Relaxed structures: Ga7Al3

In Ga7Al3, one Ga atom in 28 (site 4 of 4) was replaced by Li, Ge or Sn. All runs used one cell of 40 atoms, in which the atoms and the lattice relaxed.

Li substituting for Ga (site 4 of 4) in Ga7Al3 (P-1), 1 in 28, relaxed in PBEsol:
40
Lattice="5.7786 5.6474 -0.5618 5.8925 -5.7385 0.2858 -1.6209 2.3082 -10.4504" pbc="T T T"
Ga 7.171 2.629 -10.671
Ga 5.587 4.152 -8.966
Ga 5.694 1.283 -8.676
Ga 5.743 -1.554 -8.564
Ga 2.8 5.714 -8.566
Ga -0.163 1.336 -8.546
Ga 8.652 2.809 -8.42
Ga 2.801 2.873 -8.235
Ga 2.837 0.026 -8.116
Ga 7.093 4.346 -6.69
Ga 4.323 4.398 -6.518
Al 7.185 1.487 -6.412
Al 10.141 1.474 -6.447
Al 1.312 1.513 -6.267
Al 4.315 1.537 -6.323
Ga 4.392 -1.29 -6.182
Ga 7.163 -1.318 -6.246
Ga 8.667 3.057 -4.614
Al 5.742 5.895 -4.627
Ga 5.784 3.017 -4.455
Ga 2.772 3.056 -4.468
Al 5.782 0.192 -4.259
Al 8.685 0.175 -4.328
Al 2.856 0.19 -4.242
Ga 5.801 -2.636 -4.031
Ga 4.258 4.532 -2.574
Ga 4.325 1.628 -2.343
Ga 7.292 1.662 -2.341
Ga 1.462 1.71 -2.195
Li 4.346 -1.163 -2.13
Ga 7.225 -1.147 -2.125
Ga 1.524 -1.11 -2.021
Ga 4.372 -3.939 -1.905
Al 5.772 3.174 -0.517
Ga 5.725 0.282 -0.212
Al 8.815 -2.515 -0.096
Ga 3.002 0.315 -0.104
Al 5.819 -2.513 -0.029
Al 2.977 -2.48 0.091
Ga 5.819 -5.378 0.19

Ge substituting for Ga (site 4 of 4) in Ga7Al3 (P-1), 1 in 28, relaxed in PBEsol (doubtful: the cells may differ in a second way, such as a distortion that only some of them made, so their differences needn't come from the stated change):
40
Lattice="6.0378 6.0312 -0.0914 5.5769 -5.5253 -0.0201 -1.6705 1.5061 -10.2391" pbc="T T T"
Al 6.923 -0.994 -10.296
Ga 1.231 1.645 -10.256
Ga 4.142 1.774 -10.286
Ga 7.039 1.885 -10.317
Ga 3.906 -4.017 -10.247
Ga 8.482 0.472 -8.278
Ga 5.815 6.128 -8.287
Ga 2.56 -2.646 -8.175
Ga 5.458 -2.52 -8.203
Ga 2.677 0.223 -8.234
Ga 5.577 0.345 -8.244
Ga 2.787 3.131 -8.206
Ga 5.695 3.253 -8.242
Al 10.047 1.944 -6.271
Ga 7.06 -1.031 -6.16
Al 1.341 1.563 -6.2
Al 4.236 1.691 -6.209
Al 7.143 1.819 -6.245
Ga 4.391 4.624 -6.184
Ga 1.265 -1.275 -6.112
Ga 4.161 -1.153 -6.131
Ga 5.562 -2.629 -4.198
Al 8.61 0.436 -4.174
Ga 2.879 3.034 -4.182
Ga 5.786 3.169 -4.225
Ga 8.68 3.279 -4.239
Al -0.101 0.055 -4.089
Al 2.802 0.188 -4.107
Al 5.71 0.328 -4.131
Ga 10.169 1.899 -2.159
Ga 7.371 4.655 -2.161
Ge 4.254 -1.239 -2.122
Ga 7.163 -1.111 -2.137
Ga 1.458 1.532 -2.069
Ga 4.373 1.686 -2.088
Ga 7.272 1.786 -2.129
Ga 4.481 4.542 -2.146
Al 5.919 3.147 -0.074
Al 8.82 3.263 -0.105
Al 5.687 -2.63 -0.043

Sn substituting for Ga (site 4 of 4) in Ga7Al3 (P-1), 1 in 28, relaxed in PBEsol (doubtful: the cells may differ in a second way, such as a distortion that only some of them made, so their differences needn't come from the stated change):
40
Lattice="6.0641 6.0714 -0.0986 5.5849 -5.5508 -0.0171 -1.6664 1.5232 -10.2985" pbc="T T T"
Ga 7.083 1.891 -10.355
Al 7.163 4.746 -10.361
Ga 4.403 7.573 -10.388
Ga 4.218 1.82 -10.319
Al 1.372 4.561 -10.344
Al 4.088 -1.203 -10.249
Ga 1.188 1.717 -10.208
Ga 5.834 6.16 -8.35
Ga 2.704 0.225 -8.302
Ga 5.592 0.346 -8.293
Ga 8.515 0.481 -8.342
Ga 2.815 3.165 -8.271
Ga 5.727 3.284 -8.261
Ga 2.581 -2.667 -8.205
Ga 5.456 -2.508 -8.145
Al 1.356 1.57 -6.288
Al 4.252 1.724 -6.281
Al 7.17 1.841 -6.311
Al 10.074 1.96 -6.318
Ga 1.276 -1.266 -6.17
Ga 7.083 -1.009 -6.214
Ga 4.406 4.67 -6.216
Ga 4.155 -1.124 -6.107
Ga 5.611 -2.665 -4.275
Ga 2.89 3.083 -4.252
Ga 5.807 3.216 -4.278
Ga 8.679 3.295 -4.309
Al 2.77 0.279 -4.175
Al 5.754 0.396 -4.203
Al 8.636 0.466 -4.209
Al -0.099 0.068 -4.14
Ga 7.252 -1.092 -2.163
Ga 10.193 1.84 -2.172
Ga 4.499 4.568 -2.173
Ga 7.332 4.685 -2.203
Sn 4.257 -1.244 -2.082
Ga 1.466 1.556 -2.072
Ga 4.393 1.763 -2.133
Ga 7.298 1.81 -2.142
Al 5.946 3.161 -0.081
